Relaxed structures: SrPdP

Films of SrPdP with (001) faces were cut to different thicknesses. Each has the bulk's composition, and bare surfaces. Indices refer to the conventional cell of the ordered crystal (P213). The in-plane lattice was held at the bulk's, and all atoms relaxed.

SrPdP (P213), relaxed in PBEsol:
{"group": "P2_13", "cell": {"a": 6.364}, "sites": [["P", "4a", 0.1783, 0.3217, 0.6783], ["Pd", "4a", 0.0919, 0.5919, 0.9081], ["Sr", "4a", 0.1013, 0.1013, 0.1013]]}

The (001) surface of SrPdP (P213), 6.4 Å film, relaxed in r2SCAN:
12
Lattice="6.4254 0 0 0 6.4254 0 0 0 18.4525" pbc="T T F"
P 1.992 5.293 6.421
Sr 0.704 2.575 6.895
Pd 3.64 3.985 7.328
Pd 0.551 5.775 8.138
Sr 3.923 0.651 8.25
P 5.378 4.21 8.797
P 1.047 0.997 9.655
Sr 2.502 3.864 10.203
Pd 5.875 2.563 10.314
Pd 2.785 0.772 11.125
Sr 5.721 5.788 11.557
P 4.433 2.08 12.032

The (001) surface of SrPdP (P213), 6.4 Å film, relaxed in PBEsol:
12
Lattice="6.3645 0 0 0 6.3645 0 0 0 18.4525" pbc="T T F"
P 1.967 5.243 6.43
Sr 0.686 2.55 6.94
Pd 3.584 3.928 7.343
Pd 0.552 5.724 8.15
Sr 3.88 0.642 8.249
P 5.313 4.188 8.802
P 1.052 1.006 9.65
Sr 2.485 3.824 10.204
Pd 5.813 2.542 10.303
Pd 2.78 0.746 11.109
Sr 5.679 5.733 11.512
P 4.397 2.061 12.022

The (001) surface of SrPdP (P213), 9.5 Å film, relaxed in r2SCAN:
18
Lattice="6.4254 0 0 0 6.4254 0 0 0 21.6347" pbc="T T F"
P 2.063 5.2 6.515
Sr 0.623 2.611 6.859
Pd 3.744 3.887 7.31
Sr 3.875 0.653 8.222
Pd 0.599 5.839 8.182
P 5.41 4.284 8.782
P 1.123 1.149 9.615
Sr 2.526 3.865 10.145
Pd 5.833 2.586 10.301
Pd 2.62 0.627 11.334
Sr 5.739 5.773 11.49
P 4.335 2.064 12.02
P 2.197 5.355 12.852
Sr 0.662 2.559 13.412
Pd 3.812 3.799 13.452
Pd 0.531 5.751 14.324
Sr 3.836 0.602 14.775
P 5.276 4.438 15.119

The (001) surface of SrPdP (P213), 9.5 Å film, relaxed in PBEsol:
18
Lattice="6.3645 0 0 0 6.3645 0 0 0 21.6347" pbc="T T F"
P 2.044 5.139 6.541
Sr 0.609 2.576 6.915
Pd 3.696 3.821 7.345
Sr 3.836 0.636 8.244
Pd 0.6 5.784 8.197
P 5.355 4.252 8.799
P 1.121 1.14 9.623
Sr 2.51 3.823 10.16
Pd 5.781 2.562 10.3
Pd 2.599 0.62 11.334
Sr 5.692 5.723 11.475
P 4.303 2.042 12.011
P 2.173 5.295 12.835
Sr 0.653 2.546 13.39
Pd 3.782 3.763 13.437
Pd 0.514 5.726 14.29
Sr 3.791 0.606 14.72
P 5.227 4.408 15.094

The (001) surface of SrPdP (P213), 12.7 Å film, relaxed in r2SCAN:
24
Lattice="6.4254 0 0 0 6.4254 0 0 0 24.8168" pbc="T T F"
P 2.086 5.191 6.507
Sr 0.64 2.614 6.857
Pd 3.78 3.877 7.276
Sr 3.897 0.658 8.217
Pd 0.636 5.844 8.171
P 5.414 4.315 8.77
P 1.14 1.146 9.624
Sr 2.554 3.855 10.124
Pd 5.862 2.605 10.266
Pd 2.619 0.595 11.377
Sr 5.767 5.773 11.456
P 4.342 2.08 11.953
P 2.083 5.292 12.864
Sr 0.658 2.56 13.36
Pd 3.807 3.808 13.44
Pd 0.564 5.818 14.551
Sr 3.872 0.643 14.692
P 5.286 4.359 15.193
P 1.012 1.102 16.047
Pd 5.789 2.632 16.646
Sr 2.528 3.87 16.6
Pd 2.645 0.664 17.541
Sr 5.785 5.827 17.96
P 4.339 1.978 18.31

The (001) surface of SrPdP (P213), 12.7 Å film, relaxed in PBEsol:
24
Lattice="6.3645 0 0 0 6.3645 0 0 0 24.8168" pbc="T T F"
P 2.064 5.137 6.544
Sr 0.626 2.584 6.927
Pd 3.727 3.815 7.325
Sr 3.856 0.645 8.25
Pd 0.632 5.791 8.201
P 5.354 4.286 8.802
P 1.135 1.138 9.646
Sr 2.531 3.82 10.151
Pd 5.806 2.583 10.282
Pd 2.598 0.594 11.384
Sr 5.715 5.727 11.46
P 4.302 2.065 11.959
P 2.062 5.247 12.858
Sr 0.649 2.544 13.357
Pd 3.767 3.776 13.433
Pd 0.558 5.766 14.535
Sr 3.833 0.638 14.666
P 5.229 4.321 15.171
P 1.01 1.104 16.015
Pd 5.733 2.609 16.616
Sr 2.508 3.828 16.567
Pd 2.638 0.633 17.492
Sr 5.739 5.766 17.89
P 4.3 1.955 18.273
